Relaxed structures: Ba2AgB2O6

In Ba2AgB2O6, every O atom was replaced by S or Se. Each began in the structure of Ba2AgB2O6, and the atoms and the lattice relaxed within its symmetry.

Ba2AgB2S6 (C2/m), relaxed in PBEsol (VASP):
{"group": "C2/m", "cell": {"a": 11.675, "b": 6.24, "c": 7.298, "beta": 112.9}, "sites": [["Ag", "2a", 0, 0, 0], ["B", "4i", 0.0336, 0.5, 0.7678], ["Ba", "4i", 0.1916, 0, 0.7063], ["S", "4i", 0.1971, 0.5, 0.8286], ["S", "8j", 0.0612, 0.2566, 0.2808]]}

Ba2AgB2Se6 (C2/m), relaxed in PBEsol (VASP):
{"group": "C2/m", "cell": {"a": 12.15, "b": 6.571, "c": 7.625, "beta": 113.36}, "sites": [["Ag", "2a", 0, 0, 0], ["B", "4i", 0.0325, 0.5, 0.7657], ["Ba", "4i", 0.1881, 0, 0.711], ["Se", "4i", 0.2015, 0.5, 0.8253], ["Se", "8j", 0.0673, 0.2537, 0.286]]}
